Relaxed structures: Ti3Sn

Films of Ti3Sn with (10-10) faces were cut to different thicknesses. Each has the bulk's composition, and bare surfaces. The in-plane lattice was held at the bulk's, and all atoms relaxed.

The (10-10) surface of Ti3Sn (P63/mmc), 5.1 Å film, relaxed in r2SCAN:
8
Lattice="5.8886 0 0 0 4.7502 0 0 0 16.3712" pbc="T T F"
Sn 0 3.563 6.39
Ti 2.944 3.563 6.849
Ti 1.38 1.188 7.329
Ti 4.509 1.188 7.329
Ti 1.38 3.563 9.042
Ti 4.509 3.563 9.042
Ti 2.944 1.188 9.522
Sn 0 1.188 9.981

The (10-10) surface of Ti3Sn (P63/mmc), 5.1 Å film, relaxed in PBEsol:
8
Lattice="5.8391 0 0 0 4.7019 0 0 0 16.3712" pbc="T T F"
Sn 0 3.526 6.402
Ti 2.92 3.526 6.801
Ti 1.39 1.175 7.349
Ti 4.45 1.175 7.349
Ti 1.39 3.526 9.022
Ti 4.45 3.526 9.022
Ti 2.92 1.175 9.57
Sn 0 1.175 9.97

The (10-10) surface of Ti3Sn (P63/mmc), 10.1 Å film, relaxed in r2SCAN:
16
Lattice="5.8886 0 0 0 4.7502 0 0 0 21.4281" pbc="T T F"
Sn 0 3.563 6.388
Ti 2.944 3.563 6.701
Ti 1.447 1.188 7.351
Ti 4.442 1.188 7.351
Ti 1.445 3.563 9.055
Ti 4.444 3.563 9.055
Ti 2.944 1.188 9.764
Sn 0 1.188 9.881
Sn 2.944 3.563 11.547
Ti 0 3.563 11.664
Ti 1.5 1.188 12.373
Ti 4.389 1.188 12.373
Ti 1.498 3.563 14.077
Ti 4.391 3.563 14.077
Ti 0 1.188 14.727
Sn 2.944 1.188 15.04

The (10-10) surface of Ti3Sn (P63/mmc), 10.1 Å film, relaxed in PBEsol:
16
Lattice="5.8391 0 0 0 4.7019 0 0 0 21.4281" pbc="T T F"
Sn 0 3.526 6.419
Ti 2.92 3.526 6.726
Ti 1.44 1.175 7.383
Ti 4.399 1.175 7.383
Ti 1.439 3.526 9.059
Ti 4.4 3.526 9.059
Ti 2.92 1.175 9.775
Sn 0 1.175 9.891
Sn 2.92 3.526 11.537
Ti 0 3.526 11.653
Ti 1.481 1.175 12.369
Ti 4.358 1.175 12.369
Ti 1.479 3.526 14.045
Ti 4.36 3.526 14.045
Ti 0 1.175 14.702
Sn 2.92 1.175 15.009

The (10-10) surface of Ti3Sn (P63/mmc), 15.2 Å film, relaxed in r2SCAN:
24
Lattice="5.8886 0 0 0 4.7502 0 0 0 26.4849" pbc="T T F"
Sn 0 3.563 6.375
Ti 2.944 3.563 6.667
Ti 1.454 1.188 7.339
Ti 4.434 1.188 7.339
Ti 1.456 3.563 9.036
Ti 4.433 3.563 9.036
Ti 2.944 1.188 9.775
Sn 0 1.188 9.867
Sn 2.944 3.563 11.548
Ti 0 3.563 11.613
Ti 1.475 1.188 12.382
Ti 4.414 1.188 12.382
Ti 1.475 3.563 14.103
Ti 4.414 3.563 14.103
Ti 0 1.188 14.872
Sn 2.944 1.188 14.937
Sn 0 3.563 16.618
Ti 2.944 3.563 16.71
Ti 1.456 1.188 17.449
Ti 4.433 1.188 17.449
Ti 1.454 3.563 19.145
Ti 4.434 3.563 19.145
Ti 2.944 1.188 19.818
Sn 0 1.188 20.11

The (10-10) surface of Ti3Sn (P63/mmc), 15.2 Å film, relaxed in PBEsol:
24
Lattice="5.8391 0 0 0 4.7019 0 0 0 26.4849" pbc="T T F"
Sn 0 3.526 6.428
Ti 2.92 3.526 6.711
Ti 1.446 1.175 7.392
Ti 4.393 1.175 7.392
Ti 1.451 3.526 9.059
Ti 4.388 3.526 9.059
Ti 2.92 1.175 9.802
Sn 0 1.175 9.895
Ti 0 3.526 11.629
Sn 2.92 3.526 11.559
Ti 1.456 1.175 12.395
Ti 4.383 1.175 12.395
Ti 1.456 3.526 14.09
Ti 4.383 3.526 14.09
Ti 0 1.175 14.856
Sn 2.92 1.175 14.926
Sn 0 3.526 16.59
Ti 2.92 3.526 16.683
Ti 1.451 1.175 17.426
Ti 4.388 1.175 17.426
Ti 1.446 3.526 19.093
Ti 4.393 3.526 19.093
Ti 2.92 1.175 19.774
Sn 0 1.175 20.057
